Relaxed structures: TiS

The crystal structure of TiS was changed from R-3m to zinc blende or NiAs type. The composition was held, and the atoms and the lattice relaxed within each structure's symmetry.

TiS (R-3m), unstable to distortion according to a learned potential, relaxed in PBE (VASP):
{"group": "R-3m", "cell": {"a": 3.446, "c": 26.676}, "sites": [["S", "3a", 0, 0, 0], ["S", "6c", 0, 0, 0.2233], ["Ti", "3b", 0, 0, 0.5], ["Ti", "6c", 0, 0, 0.3818]]}

TiS (F-43m), spin-polarized, unstable to distortion according to a learned potential, relaxed in PBE (VASP):
{"group": "F-43m", "cell": {"a": 5.463}, "sites": [["S", "4d", 0.25, 0.25, 0.75], ["Ti", "4a", 0, 0, 0]]}
